Relaxed structures: NaInSe2

In NaInSe2, every In atom was replaced by Y or La. Each began in the structure of NaInSe2, and the atoms and the lattice relaxed within its symmetry.

NaYSe2 (R-3m), relaxed in PBEsol (VASP):
{"group": "R-3m", "cell": {"a": 4.086, "c": 20.684}, "sites": [["Na", "3b", 0, 0, 0.5], ["Se", "6c", 0, 0, 0.2564], ["Y", "3a", 0, 0, 0]]}

NaLaSe2 (R-3m), relaxed in PBEsol (VASP):
{"group": "R-3m", "cell": {"a": 4.329, "c": 20.469}, "sites": [["La", "3a", 0, 0, 0], ["Na", "3b", 0, 0, 0.5], ["Se", "6c", 0, 0, 0.2537]]}

NaYSe2 (R-3m), held on the lattice of NaInSe2, relaxed in PBEsol (VASP):
{"group": "R-3m", "cell": {"a": 3.972, "c": 20.904}, "sites": [["Na", "3b", 0, 0, 0.5], ["Se", "6c", 0, 0, 0.2553], ["Y", "3a", 0, 0, 0]]}
